Relaxed structures: SnWO5

Hydrostatic pressure was applied to SnWO5. The atoms and the lattice relaxed at each pressure.

SnWO5 (I4mm), unstable to distortion according to a learned potential, relaxed in PBEsol (GPAW):
{"group": "I4mm", "cell": {"a": 5.285, "c": 9.286}, "sites": [["O", "2a", 0, 0, 0.9909], ["O", "8c", 0.241, 0.241, 0.7509], ["Sn", "2a", 0, 0, 0.2067], ["W", "2a", 0, 0, 0.7986]]}

SnWO5 (I4mm), at 2 GPa, relaxed in PBEsol (GPAW):
{"group": "I4mm", "cell": {"a": 5.274, "c": 9.16}, "sites": [["O", "2a", 0, 0, 0.9917], ["O", "8c", 0.2411, 0.2411, 0.7504], ["Sn", "2a", 0, 0, 0.2088], ["W", "2a", 0, 0, 0.7978]]}

SnWO5 (I4mm), at 4 GPa, relaxed in PBEsol (GPAW):
{"group": "I4mm", "cell": {"a": 5.266, "c": 9.03}, "sites": [["O", "2a", 0, 0, 0.9926], ["O", "8c", 0.2411, 0.2411, 0.7498], ["Sn", "2a", 0, 0, 0.2114], ["W", "2a", 0, 0, 0.7969]]}

SnWO5 (I4mm), at 8 GPa, relaxed in PBEsol (GPAW):
{"group": "I4mm", "cell": {"a": 5.256, "c": 8.74}, "sites": [["O", "2a", 0, 0, 0.9946], ["O", "8c", 0.2411, 0.2411, 0.7481], ["Sn", "2a", 0, 0, 0.2184], ["W", "2a", 0, 0, 0.7947]]}
